Crystal record: Li2SiSeO6 (R3)

This crystal was built from Li2SiTeO6 (R3) by replacing Te by Se.

How was it computed?
The geometry is from HSE06 (our DFT code, 420 eV cutoff) under symmetry constraints. Single-point runs followed with RPA@r2SCAN (VASP). Values from r2SCAN (our DFT code) and the hybrid PBE0+SOC (our DFT code) follow a separate relaxation.

Computing times, on virtual CPUs of a shared AMD EPYC server
Method | k-points | One run
HSE06 (our DFT code) | 6×6×6 | 69 s on 2 CPUs
r2SCAN (our DFT code) | 6×6×6 | 37 s on 1 CPU
MS2 (GPAW) | 6×6×6 | not given
mBEEF (VASP) | 6×6×6 | not given
PBE0+SOC (our DFT code) | 4×4×4 | 3.8 min on 2 CPUs
RPA@r2SCAN (VASP) | n/a | not given
HSE06+BSE (VASP) | 5×5×5 | not given
One run is the wall time to compute the 10-atom cell from scratch, at fixed geometry with those k-points, plus any analysis of its bands, orbitals and charges, which differs between methods. Semilocal runs correct the energies, forces and stresses of PBE0+SOC (our DFT code) for a coarse k-mesh, and a single run's time leaves them out. The time of a method with +BSE in its name includes its semilocal bands and screening, but not the run whose gap it borrows. The RPA's time for a cell covers about twenty starts of its program, on the primitive cell and several k-meshes, which count as one run.

The RPA's numerical error is about 5 meV per atom in a crystal with a clear gap and 15 in one without, or at times three times that, so it doesn't resolve smaller differences. PBE0 is a global hybrid on PBE. PBE0 typically makes a semiconductor's gap 0.5 eV too wide.

Where are the atoms?
Trigonal, R3 (No. 146, hexagonal axes), with a = 4.696 Å, c = 14.210 Å
Li 3a (0, 0, 0.9992), 3a (0, 0, 0.2636)
O 9b (0.3781, 0.0057, 0.2026), 9b (0.0063, 0.6286, 0.0623)
Si 3a (0, 0, 0.4697)
Se 3a (0, 0, 0.7956)

Li has 6 O at 1.96 to 2.37 Å; Si has 6 O at 1.77 to 1.80 Å; Se has 6 O at 1.77 to 1.79 Å.

What does the calculation predict?
Property | HSE06 | r2SCAN | PBE0+SOC | RPA@r2SCAN
Band gap (eV) | 5.62 | 4.01 | 6.38 | n/a
Formation energy (eV/atom) | −1.764 | −1.860 | n/a | −1.924
Volume per atom (Å³) | 9.04 | 9.04 | 9.04 | n/a
Bulk modulus (GPa) | 106 | 111 | 106 | n/a
Harmonic-mean electron mass (m_e) | 0.862 | 0.917 | n/a | n/a
Harmonic-mean hole mass (m_e) | 2.95 | 2.97 | n/a | n/a
Shear modulus (GPa) | 56 | 61 | 56 | n/a
Highest TO phonon at Γ (cm⁻¹) | n/a | n/a | 795 | n/a

In HSE06 the gap is indirect. Excitons were added by the Bethe-Salpeter equation (HSE06+BSE, in VASP), on r2SCAN bands moved rigidly to the gap of HSE06. In tests, such excitons' binding energies lay 10 to 90% above those of published calculations. The ions are held still. In a polar crystal their screening weakens the real binding, at times severalfold if it is well under 1 eV. The equation's k-mesh and limited bands can put its refractive index 5% off, or 10% near the absorption edge. HSE06's gap is often 1 to 3 eV too narrow in a wide-gap crystal, and about 1 eV in a thin film, which puts the excitons too low by as much, and an index up to 15% too high. In HSE06+BSE, the lowest direct exciton's binding energy is 2.01 eV, the lowest bright exciton's energy is 4.57 eV and the mean refractive index at 589 nm is 1.86. The binding energy counts from the smallest direct gap, and that exciton is dark or weak. The cohesive energies that follow leave out zero-point motion and spin-orbit coupling. Auxiliary-field quantum Monte Carlo (AFQMC, in our DFT code with VASP) gives a cohesive energy of 4.63 ± 0.07 eV/atom at the HSE06 geometry, while PBEsol gives 4.96, r2SCAN gives 4.58, Hartree-Fock gives 2.53 and the RPA on Hartree-Fock's orbitals gives 4.17.

What is known of its stability?
At 0 K, PBEsol in our DFT code finds no imaginary vibration at the zone centre.